Relaxed structures: Sr2Pt3NiAl4

One point defect at a time was put into Sr2Pt3NiAl4: Al vacancy (site 1 of 3); Al vacancy (site 2 of 3); Al-on-Sr antisite. The perfect cell has 30 atoms. Its lattice was held, and the atoms relaxed.

Sr2Pt3NiAl4 (P-4m2), relaxed in r2SCAN:
{"group": "P-4m2", "cell": {"a": 4.36, "c": 10.156}, "sites": [["Al", "1c", 0.5, 0.5, 0.5], ["Al", "1d", 0, 0, 0.5], ["Al", "2g", 0, 0.5, 0.1145], ["Ni", "1a", 0, 0, 0], ["Pt", "1b", 0.5, 0.5, 0], ["Pt", "2g", 0, 0.5, 0.3683], ["Sr", "2g", 0, 0.5, 0.7589]]}

Sr2Pt3NiAl4 (P-4m2), relaxed in PBEsol:
{"group": "P-4m2", "cell": {"a": 4.331, "c": 10.123}, "sites": [["Al", "1c", 0.5, 0.5, 0.5], ["Al", "1d", 0, 0, 0.5], ["Al", "2g", 0, 0.5, 0.1155], ["Ni", "1a", 0, 0, 0], ["Pt", "1b", 0.5, 0.5, 0], ["Pt", "2g", 0, 0.5, 0.3677], ["Sr", "2g", 0, 0.5, 0.7594]]}

A neutral Al vacancy (site 1 of 3) in Sr2Pt3NiAl4 (P-4m2), 30-atom cell, relaxed in r2SCAN:
{"group": "C222", "cell": {"a": 6.166, "b": 18.499, "c": 10.156}, "sites": [["Al", "2d", 0, 0, 0.5], ["Al", "4h", 0, 0.1679, 0.5], ["Al", "4h", 0, 0.3339, 0.5], ["Al", "4k", 0.25, 0.25, 0.1149], ["Al", "8l", 0.2476, 0.083, 0.8859], ["Ni", "2a", 0, 0, 0], ["Ni", "4g", 0, 0.3336, 0], ["Pt", "2b", 0, 0.5, 0], ["Pt", "4g", 0, 0.1666, 0], ["Pt", "4k", 0.25, 0.25, 0.3682], ["Pt", "8l", 0.2396, 0.0868, 0.6322], ["Sr", "4k", 0.25, 0.25, 0.7595], ["Sr", "8l", 0.2432, 0.4187, 0.2484]]}

A neutral Al vacancy (site 1 of 3) in Sr2Pt3NiAl4 (P-4m2), 30-atom cell, relaxed in PBEsol:
{"group": "C222", "cell": {"a": 6.124, "b": 18.373, "c": 10.123}, "sites": [["Al", "2d", 0, 0, 0.5], ["Al", "4h", 0, 0.1675, 0.5], ["Al", "4h", 0, 0.3343, 0.5], ["Al", "4k", 0.25, 0.25, 0.116], ["Al", "8l", 0.2479, 0.083, 0.8841], ["Ni", "2a", 0, 0, 0], ["Ni", "4g", 0, 0.3337, 0], ["Pt", "2b", 0, 0.5, 0], ["Pt", "4g", 0, 0.1665, 0], ["Pt", "4k", 0.25, 0.25, 0.368], ["Pt", "8l", 0.2417, 0.0859, 0.6321], ["Sr", "4k", 0.25, 0.25, 0.7593], ["Sr", "8l", 0.2441, 0.4186, 0.2477]]}

A neutral Al vacancy (site 2 of 3) in Sr2Pt3NiAl4 (P-4m2), 30-atom cell, relaxed in r2SCAN:
{"group": "C222", "cell": {"a": 6.166, "b": 18.499, "c": 10.156}, "sites": [["Al", "2c", 0, 0.5, 0.5], ["Al", "4h", 0, 0.1663, 0.5], ["Al", "4h", 0, 0.3318, 0.5], ["Al", "4k", 0.25, 0.25, 0.1143], ["Al", "8l", 0.2482, 0.4169, 0.8853], ["Ni", "2a", 0, 0, 0], ["Ni", "4g", 0, 0.3338, 0], ["Pt", "2b", 0, 0.5, 0], ["Pt", "4g", 0, 0.1662, 0], ["Pt", "4k", 0.25, 0.25, 0.3676], ["Pt", "8l", 0.239, 0.4129, 0.6319], ["Sr", "4k", 0.25, 0.25, 0.7596], ["Sr", "8l", 0.2428, 0.0811, 0.2486]]}

A neutral Al vacancy (site 2 of 3) in Sr2Pt3NiAl4 (P-4m2), 30-atom cell, relaxed in PBEsol:
{"group": "C222", "cell": {"a": 6.124, "b": 18.373, "c": 10.123}, "sites": [["Al", "2c", 0, 0.5, 0.5], ["Al", "4h", 0, 0.1658, 0.5], ["Al", "4h", 0, 0.3322, 0.5], ["Al", "4k", 0.25, 0.25, 0.1155], ["Al", "8l", 0.2483, 0.4168, 0.8838], ["Ni", "2a", 0, 0, 0], ["Ni", "4g", 0, 0.3337, 0], ["Pt", "2b", 0, 0.5, 0], ["Pt", "4g", 0, 0.1661, 0], ["Pt", "4k", 0.25, 0.25, 0.3675], ["Pt", "8l", 0.2412, 0.4138, 0.6319], ["Sr", "4k", 0.25, 0.25, 0.7594], ["Sr", "8l", 0.2436, 0.0812, 0.2478]]}

A neutral Al-on-Sr antisite in Sr2Pt3NiAl4 (P-4m2), 30-atom cell, relaxed in r2SCAN:
30
Lattice="4.3603 4.3603 0 -8.7205 4.3603 0 0 0 10.1562" pbc="T T T"
Pt -2.18 6.54 0.048
Ni -0.068 0.104 0.129
Pt -2.158 2.141 0.057
Pt 2.158 2.219 0.057
Ni 0.068 4.257 0.129
Ni -4.36 4.36 0.057
Al -2.12 4.327 1.211
Al -6.6 4.394 1.211
Al 2.18 4.36 1.321
Al 0 2.18 1.54
Sr -4.367 2.194 2.475
Sr -4.354 6.527 2.475
Pt -6.543 4.366 3.756
Pt -2.177 4.354 3.756
Pt 2.18 4.36 3.805
Al 0.007 0.047 5.06
Al -2.137 2.185 5.061
Al 2.137 2.175 5.061
Al -0.007 4.314 5.06
Al -4.36 4.36 5.093
Al -2.18 6.54 5.091
Pt 0 2.18 6.416
Pt 0.008 6.523 6.402
Pt -4.369 6.558 6.402
Sr -6.519 4.361 7.742
Sr -2.201 4.36 7.742
Sr 2.18 4.36 7.722
Al 0 2.18 8.921
Al 0.007 6.495 9.038
Al -4.368 6.585 9.038

A neutral Al-on-Sr antisite in Sr2Pt3NiAl4 (P-4m2), 30-atom cell, relaxed in PBEsol:
30
Lattice="4.3306 4.3306 0 -8.6612 4.3306 0 0 0 10.1226" pbc="T T T"
Ni -4.331 4.331 0.042
Pt -2.165 6.496 0.035
Ni -0.047 0.106 0.126
Pt -2.129 2.138 0.063
Pt 2.129 2.192 0.063
Ni 0.047 4.225 0.126
Al -6.533 4.349 1.213
Al -2.129 4.312 1.213
Al 2.165 4.331 1.295
Al 0 2.165 1.655
Sr -4.335 2.174 2.459
Sr -4.327 6.487 2.459
Pt -6.508 4.345 3.733
Pt -2.154 4.316 3.733
Pt 2.165 4.331 3.764
Al -0.001 0.048 5.04
Al -2.121 2.162 5.041
Al 2.121 2.168 5.041
Al 0.001 4.283 5.04
Al -4.331 4.331 5.067
Al -2.165 6.496 5.065
Pt 0 2.165 6.408
Pt -4.344 6.516 6.386
Pt 0.013 6.476 6.386
Sr -6.478 4.332 7.711
Sr -2.183 4.329 7.711
Sr 2.165 4.331 7.705
Al 0 2.165 8.898
Al 0.018 6.445 8.996
Al -4.349 6.547 8.996
